Relaxed structures: MgPt3

In MgPt3, one Mg atom in 8 was replaced by Li or Cd. All runs used one cell of 32 atoms, in which the atoms and the lattice relaxed.

MgPt3 (Cmmm), relaxed in PBEsol:
{"group": "Cmmm", "cell": {"a": 5.599, "b": 7.618, "c": 2.821}, "sites": [["Mg", "2a", 0, 0, 0], ["Pt", "2b", 0, 0.5, 0], ["Pt", "4f", 0.25, 0.25, 0.5]]}

MgPt3 (Cmmm), relaxed in r2SCAN+rVV10:
{"group": "Cmmm", "cell": {"a": 5.599, "b": 7.597, "c": 2.838}, "sites": [["Mg", "2a", 0, 0, 0], ["Pt", "2b", 0, 0.5, 0], ["Pt", "4f", 0.25, 0.25, 0.5]]}

MgPt3 (Cmmm), relaxed in HSE06:
{"group": "Cmmm", "cell": {"a": 5.603, "b": 7.563, "c": 2.862}, "sites": [["Mg", "2a", 0, 0, 0], ["Pt", "2b", 0, 0.5, 0], ["Pt", "4f", 0.25, 0.25, 0.5]]}

Li substituting for Mg in MgPt3 (Cmmm), 1 in 8, relaxed in r2SCAN:
{"group": "Fmmm", "cell": {"a": 11.207, "b": 11.314, "c": 15.286}, "sites": [["Li", "4a", 0, 0, 0], ["Mg", "4b", 0, 0, 0.5], ["Mg", "8d", 0.25, 0, 0.25], ["Mg", "8f", 0.25, 0.25, 0.25], ["Mg", "8h", 0, 0.2439, 0], ["Pt", "8c", 0, 0.25, 0.25], ["Pt", "8e", 0.25, 0.25, 0], ["Pt", "8g", 0.2482, 0, 0], ["Pt", "8i", 0, 0, 0.2504], ["Pt", "32p", 0.1247, 0.1238, 0.1252], ["Pt", "32p", 0.125, 0.1254, 0.3756]]}

Li substituting for Mg in MgPt3 (Cmmm), 1 in 8, relaxed in PBEsol:
{"group": "Fmmm", "cell": {"a": 11.17, "b": 11.206, "c": 15.271}, "sites": [["Li", "4a", 0, 0, 0], ["Mg", "4b", 0, 0, 0.5], ["Mg", "8d", 0.25, 0, 0.25], ["Mg", "8f", 0.25, 0.25, 0.25], ["Mg", "8h", 0, 0.2437, 0], ["Pt", "8c", 0, 0.25, 0.25], ["Pt", "8e", 0.25, 0.25, 0], ["Pt", "8g", 0.2481, 0, 0], ["Pt", "8i", 0, 0, 0.2503], ["Pt", "32p", 0.1246, 0.1238, 0.1251], ["Pt", "32p", 0.125, 0.1254, 0.3756]]}

Li substituting for Mg in MgPt3 (Cmmm), 1 in 8, relaxed in r2SCAN+rVV10:
{"group": "Fmmm", "cell": {"a": 11.17, "b": 11.263, "c": 15.242}, "sites": [["Li", "4a", 0, 0, 0], ["Mg", "4b", 0, 0, 0.5], ["Mg", "8d", 0.25, 0, 0.25], ["Mg", "8f", 0.25, 0.25, 0.25], ["Mg", "8h", 0, 0.2439, 0], ["Pt", "8c", 0, 0.25, 0.25], ["Pt", "8e", 0.25, 0.25, 0], ["Pt", "8g", 0.2482, 0, 0], ["Pt", "8i", 0, 0, 0.2504], ["Pt", "32p", 0.1247, 0.1238, 0.1252], ["Pt", "32p", 0.125, 0.1254, 0.3756]]}

Li substituting for Mg in MgPt3 (Cmmm), 1 in 8, relaxed in HSE06:
{"group": "Fmmm", "cell": {"a": 11.177, "b": 11.338, "c": 15.199}, "sites": [["Li", "4a", 0, 0, 0], ["Mg", "4b", 0, 0, 0.5], ["Mg", "8d", 0.25, 0, 0.25], ["Mg", "8f", 0.25, 0.25, 0.25], ["Mg", "8h", 0, 0.2439, 0], ["Pt", "8c", 0, 0.25, 0.25], ["Pt", "8e", 0.25, 0.25, 0], ["Pt", "8g", 0.2484, 0, 0], ["Pt", "8i", 0, 0, 0.2505], ["Pt", "32p", 0.1247, 0.1238, 0.1252], ["Pt", "32p", 0.125, 0.1254, 0.3756]]}

Cd substituting for Mg in MgPt3 (Cmmm), 1 in 8, relaxed in r2SCAN:
{"group": "Fmmm", "cell": {"a": 11.275, "b": 11.386, "c": 15.299}, "sites": [["Cd", "4a", 0, 0, 0], ["Mg", "4b", 0, 0, 0.5], ["Mg", "8d", 0.25, 0, 0.25], ["Mg", "8f", 0.25, 0.25, 0.25], ["Mg", "8h", 0, 0.2489, 0], ["Pt", "8c", 0, 0.25, 0.25], ["Pt", "8e", 0.25, 0.25, 0], ["Pt", "8g", 0.2467, 0, 0.5], ["Pt", "8i", 0, 0, 0.2504], ["Pt", "32p", 0.1241, 0.1254, 0.3751], ["Pt", "32p", 0.1272, 0.1257, 0.1268]]}

Cd substituting for Mg in MgPt3 (Cmmm), 1 in 8, relaxed in PBEsol:
{"group": "Fmmm", "cell": {"a": 11.228, "b": 11.266, "c": 15.296}, "sites": [["Cd", "4a", 0, 0, 0], ["Mg", "4b", 0, 0, 0.5], ["Mg", "8d", 0.25, 0, 0.25], ["Mg", "8f", 0.25, 0.25, 0.25], ["Mg", "8h", 0, 0.2487, 0], ["Pt", "8c", 0, 0.25, 0.25], ["Pt", "8e", 0.25, 0.25, 0], ["Pt", "8g", 0.2471, 0, 0.5], ["Pt", "8i", 0, 0, 0.2504], ["Pt", "32p", 0.1243, 0.1253, 0.375], ["Pt", "32p", 0.1269, 0.1256, 0.1265]]}

Cd substituting for Mg in MgPt3 (Cmmm), 1 in 8, relaxed in r2SCAN+rVV10:
{"group": "Fmmm", "cell": {"a": 11.236, "b": 11.333, "c": 15.256}, "sites": [["Cd", "4a", 0, 0, 0], ["Mg", "4b", 0, 0, 0.5], ["Mg", "8d", 0.25, 0, 0.25], ["Mg", "8f", 0.25, 0.25, 0.25], ["Mg", "8h", 0, 0.2489, 0], ["Pt", "8c", 0, 0.25, 0.25], ["Pt", "8e", 0.25, 0.25, 0], ["Pt", "8g", 0.2468, 0, 0.5], ["Pt", "8i", 0, 0, 0.2504], ["Pt", "32p", 0.1242, 0.1253, 0.3751], ["Pt", "32p", 0.1271, 0.1257, 0.1267]]}

Cd substituting for Mg in MgPt3 (Cmmm), 1 in 8, relaxed in HSE06:
{"group": "Fmmm", "cell": {"a": 11.249, "b": 11.42, "c": 15.198}, "sites": [["Cd", "4a", 0, 0, 0], ["Mg", "4b", 0, 0, 0.5], ["Mg", "8d", 0.25, 0, 0.25], ["Mg", "8f", 0.25, 0.25, 0.25], ["Mg", "8h", 0, 0.249, 0], ["Pt", "8c", 0, 0.25, 0.25], ["Pt", "8e", 0.25, 0.25, 0], ["Pt", "8g", 0.2468, 0, 0.5], ["Pt", "8i", 0, 0, 0.2504], ["Pt", "32p", 0.1242, 0.1253, 0.375], ["Pt", "32p", 0.1271, 0.1258, 0.1267]]}
